Relaxed structures: Hf2SSeTe2

Superlattices of Hf2SSeTe2 and Zr2SSeTe2 were built with (0001) interfaces. Each has n planes of Hf and then n of Zr, and n was varied. Each stands free: its atoms and lattice relaxed, so the two kinds of layer share one in-plane lattice. The two pure crystals are given unstrained, in the same structure.

HfZrSSeTe2 (P3m1), 2 + 2 superlattice, relaxed in PBE+D3(BJ) (VASP):
{"group": "P3m1", "cell": {"a": 3.778, "c": 25.16}, "sites": [["Hf", "1c", "2/3", "1/3", 0.5132], ["Hf", "1c", "2/3", "1/3", 0.74], ["S", "1a", 0, 0, 0.0657], ["S", "1a", 0, 0, 0.5645], ["Se", "1b", "1/3", "2/3", 0.1786], ["Se", "1b", "1/3", "2/3", 0.6799], ["Te", "1a", 0, 0, 0.3156], ["Te", "1a", 0, 0, 0.8146], ["Te", "1b", "1/3", "2/3", 0.4378], ["Te", "1b", "1/3", "2/3", 0.9369], ["Zr", "1c", "2/3", "1/3", 0.0136], ["Zr", "1c", "2/3", "1/3", 0.2396]]}

Zr2SSeTe2 (P3m1), relaxed in PBE+D3(BJ) (VASP):
{"group": "P3m1", "cell": {"a": 3.786, "c": 12.54}, "sites": [["S", "1a", 0, 0, 0.1308], ["Se", "1c", "2/3", "1/3", 0.3575], ["Te", "1a", 0, 0, 0.632], ["Te", "1c", "2/3", "1/3", 0.8732], ["Zr", "1b", "1/3", "2/3", 0.0268], ["Zr", "1b", "1/3", "2/3", 0.4797]]}
